Relaxed structures: In2AlGaO6

One point defect at a time was put into In2AlGaO6: Ga vacancy; Al-on-In antisite (site 2 of 2). The perfect cell has 40 atoms. Its lattice was held, and the atoms relaxed.

A neutral Al-on-In antisite (site 2 of 2) in In2AlGaO6 (R3), 40-atom cell, relaxed in PBE (VASP):
{"group": "R3", "cell": {"a": 10.53, "c": 13.796}, "sites": [["Al", "3a", 0, 0, 0.1473], ["Al", "3a", 0, 0, 0.35], ["Al", "9b", 0.1699, 0.8294, 0.6869], ["Ga", "3a", 0, 0, 0.8557], ["Ga", "9b", 0.0063, 0.5033, 0.8539], ["In", "3a", 0, 0, 0.6364], ["In", "9b", 0.0003, 0.5001, 0.1342], ["In", "9b", 0.0014, 0.5013, 0.6362], ["O", "9b", 0.0012, 0.1723, 0.0894], ["O", "9b", 0.0053, 0.6941, 0.0843], ["O", "9b", 0.0082, 0.8103, 0.5882], ["O", "9b", 0.0112, 0.3143, 0.5904], ["O", "9b", 0.0142, 0.8683, 0.2494], ["O", "9b", 0.0279, 0.168, 0.7529], ["O", "9b", 0.1713, 0.0274, 0.417], ["O", "9b", 0.1791, 0.1467, 0.9208]]}
